Relaxed structures: InGaAl2O6

One point defect at a time was put into InGaAl2O6: O vacancy (next to 2 Ga and 1 In); F interstitial. The perfect cell has 30 atoms. Its lattice was held, and the atoms relaxed.

InGaAl2O6 (P1), relaxed in r2SCAN (VASP):
30
Lattice="-1.4065 3.0462 5.7565 -4.7444 1.5231 -5.7358 -6.1509 -4.5693 0.0207" pbc="T T T"
O -5.216 0 -4.331
Ga -9.359 -1.522 -3.852
O -7.428 -1.523 -3.223
O -9.428 0 -2.501
O -3.277 1.523 -2.521
Al -7.68 -3.046 -1.807
Al -7.68 0 -1.807
O -5.928 0 -1.559
O -5.928 3.046 -1.559
In -4.738 -1.524 -1.118
In -10.888 0 -1.097
In -4.738 1.523 -1.118
O -8.011 -1.523 -0.601
O -1.86 0 -0.622
O -8.011 1.523 -0.601
O -4.217 -1.523 0.793
O -10.368 0.001 0.813
O -4.217 1.524 0.793
Al -7.587 -1.523 1.179
Al -1.436 0 1.158
Al -7.587 1.523 1.179
O -6.623 -3.046 1.426
O -6.623 0 1.426
Ga -4.614 0.001 1.883
Ga -4.614 3.047 1.883
O -8.834 -1.523 2.533
O -2.683 0 2.512
O -4.684 1.523 3.235
Al -2.936 1.523 3.929
O -7.335 0 4.198

InGaAl2O6 (started in P1), relaxed in PBEsol (VASP) (doubtful: it relaxed to a cell whose proportions differ from the given one's by over 8%):
{"group": "Cm", "cell": {"a": 12.257, "b": 3.049, "c": 5.915, "beta": 103.08}, "sites": [["Al", "2a", 0.3388, 0, 0.6804], ["Al", "2a", 0.4056, 0.5, 0.1987], ["Ga", "2a", 0.1614, 0.5, 0.3294], ["In", "2a", 0.0908, 0, 0.8121], ["O", "2a", 0.1762, 0, 0.1393], ["O", "2a", 0.1819, 0, 0.5631], ["O", "2a", 0.3314, 0.5, 0.4369], ["O", "2a", 0.3368, 0.5, 0.8896], ["O", "2a", 0.4872, 0, 0.7139], ["O", "2a", 0.4898, 0, 0.2366]]}

A neutral O vacancy (next to 2 Ga and 1 In) in InGaAl2O6 (P1), 30-atom cell, relaxed in r2SCAN (VASP):
29
Lattice="-1.4065 3.0462 5.7565 -4.7444 1.5231 -5.7358 -6.1509 -4.5693 0.0207" pbc="T T T"
O -5.244 0.018 -4.347
Ga -9.43 -1.415 -3.728
O -7.452 -1.593 -3.289
O -9.434 -3.048 -2.629
O -9.473 0.015 -2.386
Al -7.614 -3.072 -1.879
Al -7.704 0.026 -1.762
O -5.93 -0.027 -1.597
O -5.881 3.161 -1.591
In -4.769 1.553 -1.214
In -4.758 -1.581 -1.136
O -1.878 0.008 -0.663
O -7.956 -1.541 -0.626
In -10.823 -0.024 -0.57
O -7.978 1.541 -0.6
O -4.266 1.468 0.731
O -4.269 -1.524 0.812
Al -1.481 0.004 1.128
Al -7.543 -1.524 1.158
Al -7.571 1.526 1.17
O -6.623 -3.069 1.407
O -6.62 0.009 1.411
Ga -4.613 3.019 1.803
Ga -4.651 0 1.926
O -8.86 -1.475 2.424
O -2.691 0.016 2.513
O -4.673 1.558 3.22
Al -2.902 1.537 3.925
O -7.263 -0.135 4.194

A neutral O vacancy (next to 2 Ga and 1 In) in InGaAl2O6 (P1), 30-atom cell, relaxed in PBEsol (VASP) (doubtful: it relaxed to a cell whose proportions differ from the given one's by over 8%):
29
Lattice="-1.3603 3.0493 5.7569 -4.7682 1.5247 -5.7801 -6.1285 -4.574 -0.0232" pbc="T T T"
O -5.245 0.017 -4.422
Ga -9.438 -1.416 -3.787
O -7.45 -1.587 -3.332
O -3.307 1.524 -2.671
O -9.466 0.017 -2.456
Al -7.603 -3.075 -1.935
Al -7.683 0.02 -1.845
O -5.898 -0.027 -1.681
O -5.854 3.175 -1.66
In -4.781 1.56 -1.205
In -4.773 -1.587 -1.129
O -7.935 -1.543 -0.692
O -1.884 0.009 -0.682
O -7.952 1.537 -0.665
In -10.791 -0.021 -0.637
O -4.209 1.472 0.721
O -4.209 -1.526 0.8
Al -7.515 -1.525 1.092
Al -1.469 0.004 1.107
Al -7.539 1.528 1.107
O -6.582 -3.069 1.337
O -6.577 0.007 1.338
Ga -4.598 3.015 1.802
Ga -4.628 0 1.912
O -8.816 -1.474 2.376
O -2.66 0.014 2.51
O -4.648 1.554 3.206
Al -2.864 1.538 3.909
O -7.193 -0.142 4.124

A neutral F interstitial in InGaAl2O6 (P1), 30-atom cell, spin-polarized, relaxed in r2SCAN (VASP):
31
Lattice="-1.4065 3.0462 5.7565 -4.7444 1.5231 -5.7358 -6.1509 -4.5693 0.0207" pbc="T T T"
O -5.374 0.193 -4.12
Ga -9.301 -1.464 -3.835
O -7.352 -1.515 -3.315
O -9.303 -2.984 -2.396
O -9.379 0.002 -2.408
Al -7.497 -2.984 -1.945
Al -7.579 0.115 -1.862
O -5.739 0.159 -1.896
O -5.782 2.972 -1.7
In -4.868 -1.422 -0.989
In -10.933 -0.012 -1.041
In -4.543 1.569 -0.97
O -7.611 -1.382 -0.741
O -1.546 -0.066 -0.65
O -7.803 1.536 -0.57
F -2.684 1.629 0.589
O -4.161 -1.378 0.85
O -10.369 -0.027 0.866
O -5.077 1.633 0.951
Al -7.602 -1.588 1.108
Al -1.549 0.216 1.143
Al -7.4 1.506 1.184
O -6.479 -3 1.403
O -6.662 -0.117 1.474
Ga -4.755 0.033 2.056
Ga -4.549 3.094 2.064
O -8.8 -1.469 2.559
O -2.762 0.088 2.562
O -4.667 1.586 3.417
O -7.155 0.039 4.027
Al -2.839 1.514 3.976

A neutral F interstitial in InGaAl2O6 (P1), 30-atom cell, spin-polarized, relaxed in PBEsol (VASP) (doubtful: it relaxed to a cell whose proportions differ from the given one's by over 8%):
31
Lattice="-1.3603 3.0493 5.7569 -4.7682 1.5247 -5.7801 -6.1285 -4.574 -0.0232" pbc="T T T"
O -5.351 0.214 -4.168
Ga -9.29 -1.455 -3.888
O -7.34 -1.5 -3.37
O -9.286 -2.981 -2.451
O -9.396 -0.005 -2.44
Al -7.468 -2.988 -2.027
Al -7.581 0.114 -1.925
O -5.734 0.151 -1.919
O -5.75 2.969 -1.836
In -11.007 -0.012 -1.056
In -4.928 -1.436 -0.952
In -4.566 1.575 -0.992
O -7.566 -1.405 -0.808
O -1.458 -0.057 -0.677
O -7.757 1.549 -0.629
F -2.672 1.602 0.56
O -4.103 -1.365 0.843
O -10.289 -0.026 0.802
O -5.065 1.628 0.942
Al -7.583 -1.598 1.046
Al -1.518 0.2 1.136
Al -7.318 1.534 1.128
O -6.42 -2.998 1.305
O -6.625 -0.13 1.377
Ga -4.752 0.023 2.073
Ga -4.571 3.107 2.055
O -8.768 -1.484 2.494
O -2.743 0.083 2.555
O -4.651 1.601 3.425
O -7.051 0.052 3.88
Al -2.806 1.514 3.936
